Orthorhombic Ni5CoSi2Ge from first principles

Ni5CoSi2Ge was modelled from Pd5CoSi2Ge (Amm2; itself made from Pd2Si by substitution) by replacing Pd by Ni.

Method
PBEsol: plane-wave DFT (VASP), gave the structure
PET-OMat-S: machine-learned potential, relaxed for itself

Computing times, on virtual CPUs of a shared server
Method | k-points | One run
PBEsol (VASP) | 9×6×6 | 3.5 min on 1 CPU
TPSS (VASP) | 9×6×6 | 4.5 min on 6 CPUs
PET-OMat-S | n/a | under 1 s on 1 CPU
One run is the wall time to compute the 9-atom cell from scratch, at fixed geometry with those k-points, plus any analysis of its bands, orbitals and charges, which differs between methods.

The cell's proportions changed by 38% as it relaxed. The density of states is a broadened average over interpolated bands, and can be 20% or more from the value at the Fermi level itself. The properties listed below are for a state with no moment on Co or Ni.

Structure
data_Ni5CoSi2Ge
_symmetry_space_group_name_H-M 'Amm2'
_symmetry_Int_Tables_number 38
_cell_length_a 2.703
_cell_length_b 11.205
_cell_length_c 6.481
_cell_angle_alpha 90
_cell_angle_beta 90
_cell_angle_gamma 90
loop_
_atom_site_label
_atom_site_fract_x
_atom_site_fract_y
_atom_site_fract_z
Si1 0 0.3347 0.0019
Co1 0 0 0.7004
Ge1 0.5 0 0.9956
Ni1 0 0.1491 0.1493
Ni2 0.5 0.3101 0.3152
Ni3 0.5 0 0.3711

Stability
At 0 K, PET-OMat-S finds no imaginary vibration in a supercell of 18 atoms.

Properties
Method | Formation energy (eV/atom) | Volume per atom (Å³) | Bulk modulus (GPa) | Density of states at E_F (states/eV per atom)
PBEsol | −0.489 | 10.91 | n/a | 0.53
PET-OMat-S | −0.412 | 11.29 | 190 | n/a

It has no band gap in PBEsol, and the states at the Fermi level are mainly Ni d and Co d.